Relaxed structures: InGa3Sb2As2

In InGa3Sb2As2, every Ga atom was replaced by B or Al. Each began in the structure of InGa3Sb2As2, and the atoms and the lattice relaxed within its symmetry.

InGa3Sb2As2 (R3m), relaxed in LDA (VASP):
{"group": "R3m", "cell": {"a": 4.206, "c": 41.223}, "sites": [["As", "3a", 0, 0, 0.441], ["As", "3a", 0, 0, 0.9364], ["Ga", "3a", 0, 0, 0.2524], ["Ga", "3a", 0, 0, 0.4998], ["Ga", "3a", 0, 0, 0.9955], ["In", "3a", 0, 0, 0.7521], ["Sb", "3a", 0, 0, 0.1886], ["Sb", "3a", 0, 0, 0.6844]]}

InGa3Sb2As2 (R3m), relaxed in vdW-DF2 (VASP):
{"group": "R3m", "cell": {"a": 4.451, "c": 43.557}, "sites": [["As", "3a", 0, 0, 0.0633], ["As", "3a", 0, 0, 0.5591], ["Ga", "3a", 0, 0, 0.0043], ["Ga", "3a", 0, 0, 0.5002], ["Ga", "3a", 0, 0, 0.7479], ["In", "3a", 0, 0, 0.2479], ["Sb", "3a", 0, 0, 0.3156], ["Sb", "3a", 0, 0, 0.8117]]}

InGa3Sb2As2 (R3m), relaxed in r2SCAN+D3(BJ) (our DFT code):
{"group": "R3m", "cell": {"a": 4.233, "c": 41.502}, "sites": [["As", "3a", 0, 0, 0.0635], ["As", "3a", 0, 0, 0.559], ["Ga", "3a", 0, 0, 0.0045], ["Ga", "3a", 0, 0, 0.5002], ["Ga", "3a", 0, 0, 0.7478], ["In", "3a", 0, 0, 0.2479], ["Sb", "3a", 0, 0, 0.3157], ["Sb", "3a", 0, 0, 0.8115]]}

InGa3Sb2As2 (R3m), relaxed in HSEsol (our DFT code):
{"group": "R3m", "cell": {"a": 4.216, "c": 41.331}, "sites": [["As", "3a", 0, 0, 0.0635], ["As", "3a", 0, 0, 0.5591], ["Ga", "3a", 0, 0, 0.0044], ["Ga", "3a", 0, 0, 0.5003], ["Ga", "3a", 0, 0, 0.7478], ["In", "3a", 0, 0, 0.2479], ["Sb", "3a", 0, 0, 0.3155], ["Sb", "3a", 0, 0, 0.8115]]}

InGa3Sb2As2 (R3m), relaxed in WC (SIESTA):
{"group": "R3m", "cell": {"a": 4.275, "c": 41.883}, "sites": [["As", "3a", 0, 0, 0.0636], ["As", "3a", 0, 0, 0.5591], ["Ga", "3a", 0, 0, 0.0044], ["Ga", "3a", 0, 0, 0.5002], ["Ga", "3a", 0, 0, 0.7477], ["In", "3a", 0, 0, 0.248], ["Sb", "3a", 0, 0, 0.3156], ["Sb", "3a", 0, 0, 0.8114]]}

InB3Sb2As2 (R3m), relaxed in r2SCAN (our DFT code):
{"group": "R3m", "cell": {"a": 3.762, "c": 37.851}, "sites": [["As", "3a", 0, 0, 0.065], ["As", "3a", 0, 0, 0.5496], ["B", "3a", 0, 0, 0.0102], ["B", "3a", 0, 0, 0.495], ["B", "3a", 0, 0, 0.7485], ["In", "3a", 0, 0, 0.2495], ["Sb", "3a", 0, 0, 0.3237], ["Sb", "3a", 0, 0, 0.8087]]}

InB3Sb2As2 (R3m), relaxed in PBEsol (our DFT code):
{"group": "R3m", "cell": {"a": 3.722, "c": 37.836}, "sites": [["As", "3a", 0, 0, 0.4511], ["As", "3a", 0, 0, 0.9349], ["B", "3a", 0, 0, 0.2519], ["B", "3a", 0, 0, 0.5053], ["B", "3a", 0, 0, 0.9895], ["In", "3a", 0, 0, 0.7496], ["Sb", "3a", 0, 0, 0.1919], ["Sb", "3a", 0, 0, 0.6758]]}

InB3Sb2As2 (R3m), relaxed in LDA (VASP):
{"group": "R3m", "cell": {"a": 3.708, "c": 37.57}, "sites": [["As", "3a", 0, 0, 0.4508], ["As", "3a", 0, 0, 0.9349], ["B", "3a", 0, 0, 0.252], ["B", "3a", 0, 0, 0.5051], ["B", "3a", 0, 0, 0.9897], ["In", "3a", 0, 0, 0.7497], ["Sb", "3a", 0, 0, 0.1918], ["Sb", "3a", 0, 0, 0.676]]}

InB3Sb2As2 (R3m), relaxed in r2SCAN+D3(BJ) (our DFT code):
{"group": "R3m", "cell": {"a": 3.742, "c": 37.716}, "sites": [["As", "3a", 0, 0, 0.065], ["As", "3a", 0, 0, 0.5495], ["B", "3a", 0, 0, 0.0102], ["B", "3a", 0, 0, 0.4949], ["B", "3a", 0, 0, 0.7484], ["In", "3a", 0, 0, 0.2497], ["Sb", "3a", 0, 0, 0.3237], ["Sb", "3a", 0, 0, 0.8086]]}

InB3Sb2As2 (R3m), relaxed in HSE06 (our DFT code):
{"group": "R3m", "cell": {"a": 3.749, "c": 37.727}, "sites": [["As", "3a", 0, 0, 0.4504], ["As", "3a", 0, 0, 0.935], ["B", "3a", 0, 0, 0.2515], ["B", "3a", 0, 0, 0.5051], ["B", "3a", 0, 0, 0.9898], ["In", "3a", 0, 0, 0.7505], ["Sb", "3a", 0, 0, 0.1913], ["Sb", "3a", 0, 0, 0.6763]]}

InB3Sb2As2 (R3m), relaxed in HSEsol (our DFT code):
{"group": "R3m", "cell": {"a": 3.722, "c": 37.469}, "sites": [["As", "3a", 0, 0, 0.4503], ["As", "3a", 0, 0, 0.935], ["B", "3a", 0, 0, 0.2516], ["B", "3a", 0, 0, 0.5051], ["B", "3a", 0, 0, 0.9899], ["In", "3a", 0, 0, 0.7504], ["Sb", "3a", 0, 0, 0.1913], ["Sb", "3a", 0, 0, 0.6764]]}

InB3Sb2As2 (R3m), relaxed in WC (SIESTA):
{"group": "R3m", "cell": {"a": 3.772, "c": 38.02}, "sites": [["As", "3a", 0, 0, 0.0651], ["As", "3a", 0, 0, 0.5494], ["B", "3a", 0, 0, 0.0101], ["B", "3a", 0, 0, 0.4948], ["B", "3a", 0, 0, 0.7483], ["In", "3a", 0, 0, 0.2499], ["Sb", "3a", 0, 0, 0.3238], ["Sb", "3a", 0, 0, 0.8085]]}

InAl3Sb2As2 (R3m), relaxed in r2SCAN (our DFT code):
{"group": "R3m", "cell": {"a": 4.268, "c": 41.802}, "sites": [["Al", "3a", 0, 0, 0.0045], ["Al", "3a", 0, 0, 0.5005], ["Al", "3a", 0, 0, 0.7476], ["As", "3a", 0, 0, 0.0636], ["As", "3a", 0, 0, 0.5592], ["In", "3a", 0, 0, 0.2478], ["Sb", "3a", 0, 0, 0.3154], ["Sb", "3a", 0, 0, 0.8114]]}

InAl3Sb2As2 (R3m), relaxed in PBEsol (our DFT code):
{"group": "R3m", "cell": {"a": 4.257, "c": 41.67}, "sites": [["Al", "3a", 0, 0, 0.0045], ["Al", "3a", 0, 0, 0.5005], ["Al", "3a", 0, 0, 0.7475], ["As", "3a", 0, 0, 0.0637], ["As", "3a", 0, 0, 0.5593], ["In", "3a", 0, 0, 0.2479], ["Sb", "3a", 0, 0, 0.3153], ["Sb", "3a", 0, 0, 0.8113]]}

InAl3Sb2As2 (R3m), relaxed in LDA (VASP):
{"group": "R3m", "cell": {"a": 4.233, "c": 41.432}, "sites": [["Al", "3a", 0, 0, 0.0044], ["Al", "3a", 0, 0, 0.5007], ["Al", "3a", 0, 0, 0.7474], ["As", "3a", 0, 0, 0.0636], ["As", "3a", 0, 0, 0.5595], ["In", "3a", 0, 0, 0.2479], ["Sb", "3a", 0, 0, 0.3151], ["Sb", "3a", 0, 0, 0.8114]]}

InAl3Sb2As2 (R3m), relaxed in vdW-DF2 (VASP):
{"group": "R3m", "cell": {"a": 4.412, "c": 43.167}, "sites": [["Al", "3a", 0, 0, 0.0046], ["Al", "3a", 0, 0, 0.5001], ["Al", "3a", 0, 0, 0.7478], ["As", "3a", 0, 0, 0.0635], ["As", "3a", 0, 0, 0.5585], ["In", "3a", 0, 0, 0.248], ["Sb", "3a", 0, 0, 0.316], ["Sb", "3a", 0, 0, 0.8115]]}

InAl3Sb2As2 (R3m), relaxed in r2SCAN+D3(BJ) (our DFT code):
{"group": "R3m", "cell": {"a": 4.247, "c": 41.609}, "sites": [["Al", "3a", 0, 0, 0.0046], ["Al", "3a", 0, 0, 0.5005], ["Al", "3a", 0, 0, 0.7475], ["As", "3a", 0, 0, 0.0637], ["As", "3a", 0, 0, 0.5592], ["In", "3a", 0, 0, 0.2479], ["Sb", "3a", 0, 0, 0.3154], ["Sb", "3a", 0, 0, 0.8113]]}

InAl3Sb2As2 (R3m), relaxed in HSE06 (our DFT code):
{"group": "R3m", "cell": {"a": 4.266, "c": 41.773}, "sites": [["Al", "3a", 0, 0, 0.0045], ["Al", "3a", 0, 0, 0.5005], ["Al", "3a", 0, 0, 0.7476], ["As", "3a", 0, 0, 0.0636], ["As", "3a", 0, 0, 0.5592], ["In", "3a", 0, 0, 0.2478], ["Sb", "3a", 0, 0, 0.3154], ["Sb", "3a", 0, 0, 0.8114]]}

InAl3Sb2As2 (R3m), relaxed in HSEsol (our DFT code):
{"group": "R3m", "cell": {"a": 4.234, "c": 41.46}, "sites": [["Al", "3a", 0, 0, 0.0044], ["Al", "3a", 0, 0, 0.5006], ["Al", "3a", 0, 0, 0.7475], ["As", "3a", 0, 0, 0.0636], ["As", "3a", 0, 0, 0.5594], ["In", "3a", 0, 0, 0.2479], ["Sb", "3a", 0, 0, 0.3152], ["Sb", "3a", 0, 0, 0.8114]]}

InAl3Sb2As2 (R3m), relaxed in WC (SIESTA):
{"group": "R3m", "cell": {"a": 4.284, "c": 41.942}, "sites": [["Al", "3a", 0, 0, 0.2525], ["Al", "3a", 0, 0, 0.4996], ["Al", "3a", 0, 0, 0.9956], ["As", "3a", 0, 0, 0.4407], ["As", "3a", 0, 0, 0.9363], ["In", "3a", 0, 0, 0.752], ["Sb", "3a", 0, 0, 0.1887], ["Sb", "3a", 0, 0, 0.6847]]}

InAl3Sb2As2 (R3m), held on the lattice of InGa3Sb2As2, relaxed in r2SCAN (our DFT code):
{"group": "R3m", "cell": {"a": 4.255, "c": 41.709}, "sites": [["Al", "3a", 0, 0, 0.0046], ["Al", "3a", 0, 0, 0.5005], ["Al", "3a", 0, 0, 0.7475], ["As", "3a", 0, 0, 0.0636], ["As", "3a", 0, 0, 0.5591], ["In", "3a", 0, 0, 0.2479], ["Sb", "3a", 0, 0, 0.3154], ["Sb", "3a", 0, 0, 0.8113]]}

InAl3Sb2As2 (R3m), held on the lattice of InGa3Sb2As2, relaxed in PBEsol (our DFT code):
{"group": "R3m", "cell": {"a": 4.242, "c": 41.57}, "sites": [["Al", "3a", 0, 0, 0.0045], ["Al", "3a", 0, 0, 0.5005], ["Al", "3a", 0, 0, 0.7474], ["As", "3a", 0, 0, 0.0637], ["As", "3a", 0, 0, 0.5593], ["In", "3a", 0, 0, 0.2479], ["Sb", "3a", 0, 0, 0.3153], ["Sb", "3a", 0, 0, 0.8113]]}

InAl3Sb2As2 (R3m), held on the lattice of InGa3Sb2As2, relaxed in LDA (VASP):
{"group": "R3m", "cell": {"a": 4.206, "c": 41.226}, "sites": [["Al", "3a", 0, 0, 0.2526], ["Al", "3a", 0, 0, 0.4993], ["Al", "3a", 0, 0, 0.9955], ["As", "3a", 0, 0, 0.4405], ["As", "3a", 0, 0, 0.9363], ["In", "3a", 0, 0, 0.7521], ["Sb", "3a", 0, 0, 0.1887], ["Sb", "3a", 0, 0, 0.6849]]}

InAl3Sb2As2 (R3m), held on the lattice of InGa3Sb2As2, relaxed in r2SCAN+D3(BJ) (our DFT code):
{"group": "R3m", "cell": {"a": 4.233, "c": 41.503}, "sites": [["Al", "3a", 0, 0, 0.0046], ["Al", "3a", 0, 0, 0.5005], ["Al", "3a", 0, 0, 0.7475], ["As", "3a", 0, 0, 0.0637], ["As", "3a", 0, 0, 0.5591], ["In", "3a", 0, 0, 0.2479], ["Sb", "3a", 0, 0, 0.3154], ["Sb", "3a", 0, 0, 0.8112]]}

InAl3Sb2As2 (R3m), held on the lattice of InGa3Sb2As2, relaxed in HSE06 (our DFT code):
{"group": "R3m", "cell": {"a": 4.259, "c": 41.747}, "sites": [["Al", "3a", 0, 0, 0.2524], ["Al", "3a", 0, 0, 0.4995], ["Al", "3a", 0, 0, 0.9955], ["As", "3a", 0, 0, 0.4408], ["As", "3a", 0, 0, 0.9364], ["In", "3a", 0, 0, 0.7521], ["Sb", "3a", 0, 0, 0.1887], ["Sb", "3a", 0, 0, 0.6846]]}

InAl3Sb2As2 (R3m), held on the lattice of InGa3Sb2As2, relaxed in HSEsol (our DFT code):
{"group": "R3m", "cell": {"a": 4.216, "c": 41.334}, "sites": [["Al", "3a", 0, 0, 0.0045], ["Al", "3a", 0, 0, 0.5006], ["Al", "3a", 0, 0, 0.7475], ["As", "3a", 0, 0, 0.0637], ["As", "3a", 0, 0, 0.5594], ["In", "3a", 0, 0, 0.2479], ["Sb", "3a", 0, 0, 0.3152], ["Sb", "3a", 0, 0, 0.8113]]}

InAl3Sb2As2 (R3m), held on the lattice of InGa3Sb2As2, relaxed in WC (SIESTA):
{"group": "R3m", "cell": {"a": 4.275, "c": 41.883}, "sites": [["Al", "3a", 0, 0, 0.2525], ["Al", "3a", 0, 0, 0.4996], ["Al", "3a", 0, 0, 0.9956], ["As", "3a", 0, 0, 0.4407], ["As", "3a", 0, 0, 0.9363], ["In", "3a", 0, 0, 0.752], ["Sb", "3a", 0, 0, 0.1887], ["Sb", "3a", 0, 0, 0.6847]]}
